Relaxed structures: Sr2MgReO6

Shear strain was applied to Sr2MgReO6 between [001] and [110]. The strain is the decrease of the right angle between them, in hundredths of a radian. Only the atoms relaxed in the strained cells.

Sr2MgReO6 (Fm-3m), +2.25% shear strain between [001] and [110], spin-polarized, relaxed in PBE:
{"group": "C2/m", "cell": {"a": 9.643, "b": 5.627, "c": 5.627, "beta": 124.4}, "sites": [["Mg", "2d", 0, 0.5, 0.5], ["O", "4i", 0.2417, 0, 0.24], ["O", "8j", 0.0007, 0.2418, 0.759], ["Re", "2a", 0, 0, 0], ["Sr", "4i", 0.2499, 0.5, 0.2494]]}

Sr2MgReO6 (Fm-3m), +4.5% shear strain between [001] and [110], spin-polarized, relaxed in PBE:
{"group": "C2/m", "cell": {"a": 9.539, "b": 5.627, "c": 5.628, "beta": 123.54}, "sites": [["Mg", "2d", 0, 0.5, 0.5], ["O", "4i", 0.2417, 0, 0.2387], ["O", "8j", 0.0017, 0.2419, 0.76], ["Re", "2a", 0, 0, 0], ["Sr", "4i", 0.2496, 0.5, 0.2485]]}

Sr2MgReO6 (Fm-3m), +6.75% shear strain between [001] and [110], spin-polarized, relaxed in PBE:
{"group": "C2/m", "cell": {"a": 9.436, "b": 5.627, "c": 5.63, "beta": 122.67}, "sites": [["Mg", "2d", 0, 0.5, 0.5], ["O", "4i", 0.2416, 0, 0.2377], ["O", "8j", 0.0028, 0.2421, 0.7612], ["Re", "2a", 0, 0, 0], ["Sr", "4i", 0.249, 0.5, 0.2472]]}
